Relaxed structures from a DFT study of W on As's site in As2Se3 (C2/m)

They can include metastable forms and reference structures, such as a clean host or a free molecule. Learned potentials proposed many of the starting structures, and made any amorphous part.

A periodic cell (As19Se30W, charge -3, net moment 2 μB), relaxed in DD-RSH-CAM:
50
Lattice="-0.8078 0 9.4708 6.8407 -9.333 0.0162 6.8407 9.333 0.0162" pbc="T T T"
Se 5.102 -1.705 0.043
Se 5.082 1.913 0.138
Se 11.796 0.052 0.249
Se 4.931 -5.68 0.318
Se 5.018 5.598 0.296
As 2.797 1.919 1.2
As 9.491 3.783 1.18
As 2.915 -1.728 1.307
As 9.662 -3.637 1.525
As 9.564 -0.163 1.54
Se 7.064 -3.809 2.687
Se 7.307 7.515 2.684
Se 7.198 -7.517 2.786
Se 7.07 -0.092 2.803
Se 7.054 3.793 2.866
Se 10.559 -1.848 3.013
Se 3.592 -3.769 3.102
Se 3.667 0.016 3.186
Se 3.532 3.799 3.24
Se 10.204 1.815 3.267
As 8.119 -5.62 4.072
As 1.442 -0.003 4.066
As 8.246 5.662 4.075
As 7.634 -1.975 4.237
As 8.011 1.91 4.164
As 5.297 -2.088 5.165
As 4.688 -5.735 5.254
As 11.48 -0.033 5.394
As 4.71 5.584 5.452
As 4.652 1.71 5.953
Se 9.312 3.774 6.198
Se 9.27 -0.05 6.347
Se 2.302 1.908 6.319
Se 9.315 -3.712 6.351
Se 2.54 -1.717 6.456
Se 5.826 -4.016 6.572
Se 5.671 -7.535 6.654
Se 5.695 7.504 6.718
Se 5.973 -0.599 6.89
Se 5.681 3.875 6.911
W 3.64 0.185 7.775
As 3.275 -3.52 7.971
As 10.075 -1.782 8.182
As 3.28 3.895 8.244
As 10.063 1.884 8.251
Se 1.36 0.08 9.109
Se 7.797 1.949 9.153
Se 7.92 5.701 9.175
Se 7.826 -5.635 9.281
Se 7.855 -1.897 9.29

A periodic cell (As19Se30W, net moment 3 μB), relaxed in DD-RSH-CAM:
50
Lattice="-0.8078 0 9.4708 6.8407 -9.333 0.0162 6.8407 9.333 0.0162" pbc="T T T"
Se 5.062 1.729 0.134
Se 5.037 -1.887 0.177
Se 4.969 -5.623 0.322
Se 11.806 0.003 0.304
Se 5.019 5.6 0.273
As 9.561 -3.754 1.281
As 2.758 -1.864 1.278
As 9.504 -0.007 1.306
As 2.838 1.782 1.264
As 9.507 3.745 1.388
Se 7.178 -7.478 2.703
Se 7.089 -3.796 2.712
Se 7.048 -0.031 2.705
Se 7.036 3.755 2.678
Se 7.123 7.498 2.719
Se 3.434 -3.756 3.182
Se 10.253 -1.876 3.208
Se 3.518 -0.039 3.188
Se 10.228 1.852 3.226
Se 3.526 3.73 3.23
As 1.28 0.005 4.049
As 7.973 1.857 4.028
As 8.119 -5.641 4.078
As 8.021 -1.916 4.053
As 8.039 5.617 4.051
As 4.958 2.048 5.311
As 4.739 5.689 5.315
As 4.753 -5.571 5.429
As 11.617 0.05 5.401
As 4.631 -1.739 5.762
Se 9.389 -3.732 6.315
Se 9.396 0.004 6.309
Se 2.751 1.765 6.287
Se 9.373 3.71 6.302
Se 2.339 -1.903 6.411
Se 5.749 -7.452 6.749
Se 5.833 3.888 6.653
Se 5.727 7.516 6.724
Se 5.685 -3.721 6.858
Se 5.883 0.337 6.875
W 3.542 -0.133 7.879
As 10.157 -1.856 8.149
As 3.3 -3.853 8.243
As 10.116 1.831 8.178
As 3.391 3.747 8.153
Se 1.274 -0.004 9.117
Se 7.953 -5.653 9.159
Se 7.861 -1.909 9.196
Se 7.831 1.84 9.206
Se 7.826 5.583 9.259
